Relaxed structures: Ru3Ir

The crystal structure of Ru3Ir was changed from P63/mmc to P-6m2 or Pmm2. The composition was held, and the atoms and the lattice relaxed within each structure's symmetry.

Ru3Ir (P63/mmc), relaxed in LDA (GPAW):
{"group": "P6_3/mmc", "cell": {"a": 5.361, "c": 4.241}, "sites": [["Ir", "2d", "1/3", "2/3", 0.75], ["Ru", "6h", 0.1657, 0.3315, 0.25]]}

Ru3Ir (P63/mmc), relaxed in MS2 (VASP):
{"group": "P6_3/mmc", "cell": {"a": 5.408, "c": 4.283}, "sites": [["Ir", "2d", "1/3", "2/3", 0.75], ["Ru", "6h", 0.1661, 0.3322, 0.25]]}

Ru3Ir (P-6m2), relaxed in LDA (GPAW):
{"group": "P-6m2", "cell": {"a": 2.679, "c": 8.496}, "sites": [["Ir", "1b", 0, 0, 0.5], ["Ru", "1a", 0, 0, 0], ["Ru", "2h", "1/3", "2/3", 0.245]]}

Ru3Ir (P-6m2), relaxed in OFR2 (VASP):
{"group": "P-6m2", "cell": {"a": 2.704, "c": 8.577}, "sites": [["Ir", "1b", 0, 0, 0.5], ["Ru", "1a", 0, 0, 0], ["Ru", "2h", "1/3", "2/3", 0.2447]]}

Ru3Ir (P-6m2), relaxed in MS2 (VASP):
{"group": "P-6m2", "cell": {"a": 2.703, "c": 8.578}, "sites": [["Ir", "1b", 0, 0, 0.5], ["Ru", "1a", 0, 0, 0], ["Ru", "2h", "1/3", "2/3", 0.2457]]}

Ru3Ir (Pmm2), relaxed in OFR2 (VASP):
{"group": "Pmm2", "cell": {"a": 2.704, "b": 4.279, "c": 4.691}, "sites": [["Ir", "1d", 0.5, 0.5, 0.832], ["Ru", "1a", 0, 0, 0.0008], ["Ru", "1b", 0, 0.5, 0.3318], ["Ru", "1c", 0.5, 0, 0.4972]]}

Ru3Ir (Pmm2), relaxed in MS2 (VASP):
{"group": "Pmm2", "cell": {"a": 2.701, "b": 4.283, "c": 4.688}, "sites": [["Ir", "1d", 0.5, 0.5, 0.8321], ["Ru", "1a", 0, 0, 0], ["Ru", "1b", 0, 0.5, 0.3316], ["Ru", "1c", 0.5, 0, 0.4981]]}
